Relaxed structures: RuNi12Ga3

In RuNi12Ga3, every Ru atom was replaced by Co, Os or Ir. Each began in the structure of RuNi12Ga3, and the atoms and the lattice relaxed within its symmetry.

RuNi12Ga3 (P4/mmm), spin-polarized, relaxed in PBEsol (VASP):
{"group": "P4/mmm", "cell": {"a": 3.532, "c": 14.119}, "sites": [["Ga", "1d", 0.5, 0.5, 0.5], ["Ga", "2h", 0.5, 0.5, 0.2535], ["Ni", "1a", 0, 0, 0], ["Ni", "1b", 0, 0, 0.5], ["Ni", "2g", 0, 0, 0.2493], ["Ni", "4i", 0, 0.5, 0.124], ["Ni", "4i", 0, 0.5, 0.3755], ["Ru", "1c", 0.5, 0.5, 0]]}

CoNi12Ga3 (P4/mmm), spin-polarized, relaxed in PBEsol (VASP):
{"group": "P4/mmm", "cell": {"a": 3.511, "c": 14.066}, "sites": [["Co", "1c", 0.5, 0.5, 0], ["Ga", "1d", 0.5, 0.5, 0.5], ["Ga", "2h", 0.5, 0.5, 0.2487], ["Ni", "1a", 0, 0, 0], ["Ni", "1b", 0, 0, 0.5], ["Ni", "2g", 0, 0, 0.2472], ["Ni", "4i", 0, 0.5, 0.1201], ["Ni", "4i", 0, 0.5, 0.3737]]}

OsNi12Ga3 (P4/mmm), relaxed in PBEsol (VASP):
{"group": "P4/mmm", "cell": {"a": 3.537, "c": 14.135}, "sites": [["Ga", "1d", 0.5, 0.5, 0.5], ["Ga", "2h", 0.5, 0.5, 0.2546], ["Ni", "1a", 0, 0, 0], ["Ni", "1b", 0, 0, 0.5], ["Ni", "2g", 0, 0, 0.2495], ["Ni", "4i", 0, 0.5, 0.1239], ["Ni", "4i", 0, 0.5, 0.3758], ["Os", "1c", 0.5, 0.5, 0]]}

IrNi12Ga3 (P4/mmm), spin-polarized, relaxed in PBEsol (VASP):
{"group": "P4/mmm", "cell": {"a": 3.548, "c": 14.085}, "sites": [["Ga", "1d", 0.5, 0.5, 0.5], ["Ga", "2h", 0.5, 0.5, 0.2538], ["Ir", "1c", 0.5, 0.5, 0], ["Ni", "1a", 0, 0, 0], ["Ni", "1b", 0, 0, 0.5], ["Ni", "2g", 0, 0, 0.2506], ["Ni", "4i", 0, 0.5, 0.1264], ["Ni", "4i", 0, 0.5, 0.3758]]}
